Relaxed structures: Hf2Zr3S7Se3

In a sheet of Hf2Zr3S7Se3, one Hf atom in 4 (next to 2 S and 4 Se) was replaced by Ti, V or Sn. All runs used one cell of 30 atoms, in which the atoms and the in-plane lattice relaxed.

A sheet of Hf2Zr3S7Se3, relaxed in HSE06:
30
Lattice="-16.1161 0.0011 0 0.8508 -7.3601 0 0 0 16.2266" pbc="T T F"
Se -10.981 -6.864 6.439
Se -11.406 -3.184 6.439
Se -14.48 -5.404 6.484
Se -14.905 -1.724 6.484
S -4.65 -6.132 6.744
S -8 -4.654 6.687
S -5.075 -2.452 6.744
S -8.426 -0.974 6.687
S -1.746 -3.931 6.76
S -2.172 -0.251 6.76
Zr -8.872 -6.62 8.085
Zr -12.292 -5.15 8.057
Hf 0.403 -3.682 8.099
Zr -9.297 -2.94 8.085
Zr -12.717 -1.47 8.057
Hf -0.023 -0.002 8.099
Hf -2.574 -5.891 8.174
Zr -5.928 -4.414 8.166
Hf -2.999 -2.211 8.174
Zr -6.353 -0.734 8.166
S -13.132 -7.112 9.447
S -13.557 -3.432 9.447
S -10.186 -4.907 9.474
S -10.612 -1.227 9.474
S -6.796 -6.38 9.565
S -3.82 -4.171 9.598
S -7.221 -2.7 9.565
S -4.246 -0.491 9.598
Se -0.401 -5.64 9.73
Se -0.826 -1.96 9.73

A sheet of Hf2Zr3S7Se3, relaxed in PBEsol (doubtful: it relaxed to a cell whose proportions differ from the given one's by over 8%):
30
Lattice="-15.8963 0.0022 0 0.8397 -7.2671 0 0 0 16.2266" pbc="T T F"
Se -10.835 -6.777 6.439
Se -11.255 -3.143 6.439
Se -14.279 -5.334 6.477
Se -14.699 -1.7 6.477
S -4.584 -6.054 6.72
S -7.898 -4.596 6.676
S -1.718 -3.881 6.735
S -5.004 -2.42 6.72
S -8.318 -0.962 6.676
S -2.138 -0.247 6.735
Zr -8.751 -6.535 8.095
Zr -12.126 -5.085 8.076
Hf 0.395 -3.636 8.095
Zr -9.171 -2.902 8.095
Zr -12.546 -1.451 8.076
Hf -0.025 -0.003 8.095
Hf -2.536 -5.816 8.158
Zr -5.844 -4.358 8.16
Hf -2.956 -2.183 8.158
Zr -6.264 -0.724 8.16
S -12.966 -7.023 9.471
S -10.047 -4.844 9.502
S -13.386 -3.39 9.471
S -10.467 -1.211 9.502
S -6.694 -6.298 9.579
S -3.754 -4.116 9.597
S -7.114 -2.664 9.579
S -4.174 -0.483 9.597
Se -0.4 -5.569 9.732
Se -0.82 -1.936 9.732

A sheet of Hf2Zr3S7Se3, relaxed in r2SCAN:
30
Lattice="-16.1595 0.0011 0 0.8531 -7.3801 0 0 0 16.2266" pbc="T T F"
Se -11.012 -6.882 6.436
Se -11.439 -3.192 6.436
Se -14.532 -5.42 6.488
Se -14.958 -1.73 6.488
S -4.651 -6.147 6.745
S -8.018 -4.666 6.684
S -5.078 -2.457 6.745
S -8.444 -0.976 6.684
S -1.753 -3.942 6.766
S -2.179 -0.252 6.766
Zr -8.894 -6.638 8.083
Zr -12.329 -5.165 8.054
Hf 0.4 -3.693 8.099
Zr -9.321 -2.947 8.083
Zr -12.756 -1.475 8.054
Hf -0.027 -0.003 8.099
Hf -2.578 -5.907 8.176
Zr -5.937 -4.426 8.168
Hf -3.004 -2.217 8.176
Zr -6.364 -0.736 8.168
S -13.177 -7.133 9.444
S -13.604 -3.443 9.444
S -10.217 -4.921 9.475
S -10.643 -1.231 9.475
S -6.811 -6.397 9.569
S -3.821 -4.181 9.599
S -7.238 -2.707 9.569
S -4.247 -0.491 9.599
Se -0.402 -5.655 9.724
Se -0.829 -1.965 9.724

Ti substituting for Hf (next to 2 S and 4 Se) in a sheet of Hf2Zr3S7Se3, 1 in 4, relaxed in HSE06:
30
Lattice="-16.0245 0.0017 0 0.8462 -7.3206 0 0 0 16.2266" pbc="T T F"
Se -10.931 -6.828 6.432
Se -11.373 -3.17 6.43
Se -14.444 -5.44 6.517
Se -14.882 -1.658 6.517
S -4.6 -6.098 6.738
S -7.953 -4.628 6.681
S -5.023 -2.433 6.738
S -8.382 -0.97 6.679
S -1.726 -3.909 6.754
S -2.072 -0.239 6.794
Zr -8.83 -6.584 8.085
Zr -12.251 -5.134 8.054
Hf 0.398 -3.665 8.111
Zr -9.254 -2.925 8.078
Zr -12.675 -1.457 8.054
Ti -0.017 -0.005 8.091
Hf -2.525 -5.865 8.182
Zr -5.88 -4.389 8.166
Hf -2.952 -2.187 8.182
Zr -6.308 -0.729 8.158
S -13.149 -7.084 9.414
S -10.147 -4.885 9.477
S -13.485 -3.414 9.46
S -10.57 -1.22 9.477
S -6.753 -6.344 9.566
S -3.775 -4.145 9.608
S -7.183 -2.685 9.564
S -4.211 -0.487 9.607
Se -0.341 -5.666 9.704
Se -0.777 -1.88 9.704

Ti substituting for Hf (next to 2 S and 4 Se) in a sheet of Hf2Zr3S7Se3, 1 in 4, relaxed in PBEsol (doubtful: it relaxed to a cell whose proportions differ from the given one's by over 8%):
30
Lattice="-15.8071 0.0027 0 0.8352 -7.2287 0 0 0 16.2266" pbc="T T F"
Se -10.789 -6.742 6.436
Se -11.224 -3.13 6.434
Se -14.24 -5.364 6.511
Se -14.671 -1.641 6.511
S -4.537 -6.02 6.709
S -7.855 -4.571 6.67
S -1.694 -3.859 6.723
S -4.954 -2.403 6.709
S -8.277 -0.958 6.668
S -2.045 -0.236 6.762
Zr -8.711 -6.501 8.098
Zr -12.087 -5.069 8.08
Hf 0.39 -3.619 8.109
Zr -9.128 -2.888 8.091
Zr -12.505 -1.439 8.081
Zr -6.219 -0.719 8.149
Ti -0.017 -0.006 8.088
Hf -2.488 -5.791 8.158
Zr -5.796 -4.334 8.156
Hf -2.91 -2.158 8.158
S -12.981 -6.996 9.443
S -10.007 -4.821 9.509
S -13.318 -3.372 9.491
S -10.425 -1.204 9.509
S -6.651 -6.264 9.578
S -3.711 -4.091 9.6
S -7.075 -2.649 9.576
S -4.138 -0.479 9.601
Se -0.348 -5.593 9.707
Se -0.778 -1.86 9.707

Ti substituting for Hf (next to 2 S and 4 Se) in a sheet of Hf2Zr3S7Se3, 1 in 4, relaxed in r2SCAN:
30
Lattice="-16.0754 0.0015 0 0.8488 -7.3433 0 0 0 16.2266" pbc="T T F"
Se -10.968 -6.849 6.43
Se -11.409 -3.18 6.429
Se -14.496 -5.45 6.518
Se -14.933 -1.674 6.518
S -4.606 -6.116 6.738
S -7.975 -4.642 6.678
S -5.03 -2.44 6.738
S -8.404 -0.973 6.676
S -1.732 -3.921 6.759
S -2.091 -0.242 6.795
Zr -8.856 -6.604 8.084
Zr -12.293 -5.15 8.054
Hf 0.394 -3.676 8.112
Zr -9.282 -2.934 8.078
Zr -12.719 -1.462 8.055
Ti -0.022 -0.003 8.089
Hf -2.533 -5.883 8.182
Zr -5.893 -4.402 8.167
Hf -2.96 -2.194 8.181
Zr -6.322 -0.731 8.16
S -13.19 -7.106 9.416
S -10.18 -4.9 9.478
S -13.539 -3.426 9.459
S -10.604 -1.224 9.478
S -6.772 -6.364 9.569
S -3.779 -4.157 9.606
S -7.202 -2.693 9.567
S -4.215 -0.488 9.606
Se -0.35 -5.678 9.701
Se -0.787 -1.895 9.701

V substituting for Hf (next to 2 S and 4 Se) in a sheet of Hf2Zr3S7Se3, 1 in 4, spin-polarized, relaxed in HSE06:
30
Lattice="-16.0324 0.0005 0 0.8461 -7.2903 0 0 0 16.2266" pbc="T T F"
Se -10.954 -6.791 6.454
Se -14.441 -5.482 6.519
Se -11.392 -3.172 6.456
Se -14.871 -1.679 6.514
S -4.612 -6.075 6.723
S -7.964 -4.614 6.683
S -1.711 -3.89 6.737
S -5.028 -2.425 6.722
S -8.393 -0.971 6.674
S -2.06 -0.223 6.785
V 0.831 -7.179 8.05
Zr -8.83 -6.564 8.087
Zr -12.237 -5.133 8.127
Hf 0.38 -3.577 8.125
Zr -9.259 -2.911 8.08
Zr -12.689 -1.464 8.072
Hf -2.519 -5.847 8.151
Zr -5.876 -4.372 8.162
Hf -2.95 -2.175 8.157
Zr -6.306 -0.727 8.152
S -13.195 -7.05 9.421
S -10.138 -4.873 9.507
S -13.514 -3.4 9.483
S -10.574 -1.222 9.488
S -6.754 -6.323 9.565
S -3.775 -4.127 9.59
S -7.185 -2.676 9.562
S -4.209 -0.486 9.593
Se -0.328 -5.696 9.686
Se -0.787 -1.872 9.695

V substituting for Hf (next to 2 S and 4 Se) in a sheet of Hf2Zr3S7Se3, 1 in 4, spin-polarized, relaxed in r2SCAN:
30
Lattice="-16.0712 -0.004 0 0.8461 -7.3119 0 0 0 16.2266" pbc="T T F"
Se -10.988 -6.814 6.449
Se -14.483 -5.486 6.517
Se -11.421 -3.183 6.452
Se -14.917 -1.696 6.511
S -4.613 -6.096 6.723
S -7.981 -4.63 6.678
S -1.716 -3.905 6.744
S -5.029 -2.435 6.723
S -8.409 -0.976 6.669
S -2.074 -0.234 6.789
V 0.829 -7.193 8.04
Zr -8.851 -6.585 8.083
Hf -2.519 -5.869 8.149
Zr -12.271 -5.149 8.127
Hf 0.373 -3.591 8.13
Zr -9.282 -2.921 8.079
Zr -12.729 -1.469 8.07
Zr -5.884 -4.388 8.163
Hf -2.957 -2.187 8.166
Zr -6.315 -0.732 8.155
S -13.231 -7.073 9.423
S -10.167 -4.89 9.507
S -13.559 -3.414 9.482
S -10.604 -1.227 9.487
S -6.771 -6.345 9.569
S -3.777 -4.145 9.591
S -7.2 -2.686 9.566
S -4.207 -0.487 9.595
Se -0.337 -5.7 9.69
Se -0.795 -1.886 9.697

Sn substituting for Hf (next to 2 S and 4 Se) in a sheet of Hf2Zr3S7Se3, 1 in 4, relaxed in HSE06:
30
Lattice="-16.1781 -0.0048 0 0.8513 -7.3647 0 0 0 16.2266" pbc="T T F"
Se -11.027 -6.872 6.487
Se -14.5 -5.406 6.495
Se -11.465 -3.192 6.48
Se -14.926 -1.728 6.495
S -4.696 -6.137 6.719
S -8.041 -4.663 6.689
S -1.744 -3.933 6.735
S -5.121 -2.461 6.718
S -8.468 -0.977 6.688
S -2.219 -0.256 6.706
Zr -8.9 -6.626 8.091
Hf -2.608 -5.898 8.118
Zr -12.314 -5.158 8.13
Hf 0.409 -3.684 8.092
Zr -9.33 -2.944 8.081
Hf -3.033 -2.217 8.118
Zr -12.74 -1.47 8.13
Sn -0.037 -0.004 8.084
Zr -5.955 -4.419 8.159
Zr -6.382 -0.738 8.159
S -13.154 -7.118 9.497
S -10.195 -4.905 9.502
S -13.631 -3.442 9.477
S -10.62 -1.233 9.502
S -6.813 -6.385 9.561
S -3.835 -4.175 9.564
S -7.243 -2.703 9.557
S -4.266 -0.494 9.559
Se -0.435 -5.646 9.714
Se -0.86 -1.967 9.714

Sn substituting for Hf (next to 2 S and 4 Se) in a sheet of Hf2Zr3S7Se3, 1 in 4, relaxed in PBEsol (doubtful: it relaxed to a cell whose proportions differ from the given one's by over 8%):
30
Lattice="-15.9791 -0.0041 0 0.8412 -7.2799 0 0 0 16.2266" pbc="T T F"
Se -10.896 -6.793 6.491
Se -14.301 -5.322 6.482
Se -11.324 -3.154 6.48
Se -14.717 -1.723 6.482
S -4.646 -6.067 6.698
S -7.948 -4.61 6.677
S -1.72 -3.888 6.709
S -5.066 -2.434 6.697
S -8.368 -0.966 6.677
S -2.209 -0.256 6.674
Zr -8.788 -6.549 8.096
Hf -2.583 -5.828 8.097
Hf 0.402 -3.642 8.085
Zr -9.213 -2.91 8.088
Hf -3.002 -2.195 8.097
Sn -0.041 -0.005 8.077
Zr -12.156 -5.095 8.156
Zr -5.88 -4.368 8.158
Zr -12.576 -1.455 8.156
Zr -6.304 -0.73 8.162
S -12.988 -7.035 9.526
S -10.06 -4.846 9.529
S -13.478 -3.403 9.499
S -10.479 -1.218 9.528
S -6.724 -6.31 9.576
S -3.778 -4.126 9.563
S -7.147 -2.671 9.572
S -4.2 -0.486 9.556
Se -0.451 -5.566 9.717
Se -0.868 -1.964 9.718

Sn substituting for Hf (next to 2 S and 4 Se) in a sheet of Hf2Zr3S7Se3, 1 in 4, relaxed in r2SCAN:
30
Lattice="-16.2241 -0.0045 0 0.8539 -7.3871 0 0 0 16.2266" pbc="T T F"
Se -11.059 -6.893 6.482
Se -14.552 -5.417 6.494
Se -11.496 -3.201 6.475
Se -14.977 -1.74 6.493
S -4.699 -6.155 6.72
S -8.059 -4.676 6.686
S -1.752 -3.946 6.741
S -5.125 -2.467 6.72
S -8.488 -0.98 6.685
S -2.231 -0.258 6.711
Zr -8.924 -6.647 8.087
Hf -2.614 -5.915 8.12
Zr -12.352 -5.172 8.125
Hf 0.405 -3.696 8.09
Zr -9.354 -2.953 8.081
Hf -3.041 -2.225 8.119
Zr -12.78 -1.477 8.125
Sn -0.04 -0.005 8.089
Zr -5.966 -4.433 8.162
Zr -6.394 -0.739 8.164
S -13.195 -7.14 9.497
S -10.228 -4.921 9.501
S -13.678 -3.453 9.473
S -10.654 -1.236 9.501
S -6.83 -6.404 9.565
S -3.837 -4.186 9.565
S -7.261 -2.711 9.562
S -4.269 -0.494 9.56
Se -0.441 -5.656 9.714
Se -0.866 -1.981 9.713
